Hexagonal TiReSe4 from first principles

This crystal was built from MoReTe4 (P-6m2; itself made from MoS2 by substitution) by replacing Te by Se, then replacing Mo by Ti.

GPAW relaxed the cell in PBE+D3(BJ), with GPAW's PBE PAW data sets, plane waves to 550 eV, Gaussian smearing of 0.1 eV, D3(BJ) dispersion. That geometry also served for LDA (Quantum ESPRESSO).

Computing times, on virtual CPUs of a shared server
Method | k-points | One run
PBE+D3(BJ) (GPAW) | 13×13×3 | 2.2 min on 4 CPUs
LDA (Quantum ESPRESSO) | 13×13×3 | not given
One run is the wall time to compute the 6-atom cell from scratch, at fixed geometry with those k-points, plus any analysis of its bands, orbitals and charges, which differs between methods.

A machine-learned potential finds that this structure, once disturbed, distorts and gains at least 24 meV per atom. The density of states is a broadened average over interpolated bands, and can be 20% or more from the value at the Fermi level itself. The spins were started parallel, and another order may lie lower.

data_TiReSe4
_symmetry_space_group_name_H-M 'P-6m2'
_symmetry_Int_Tables_number 187
_cell_length_a 3.393
_cell_length_b 3.393
_cell_length_c 12.155
_cell_angle_alpha 90
_cell_angle_beta 90
_cell_angle_gamma 120
loop_
_atom_site_label
_atom_site_fract_x
_atom_site_fract_y
_atom_site_fract_z
Ti1 0.6667 0.3333 0
Se1 0.6667 0.3333 0.3695
Se2 0.3333 0.6667 0.1336
Re1 0.3333 0.6667 0.5

Method | Formation energy (eV/atom) | Spin moment per atom (μB) | Volume per atom (Å³) | Density of states at E_F (states/eV per atom)
PBE+D3(BJ) | −0.569 | 0.07 | 20.20 | 0.68
LDA | n/a | 0.00 | n/a | 0.75

It has no band gap in PBE+D3(BJ), and the states at the Fermi level are mainly Re d and Ti d.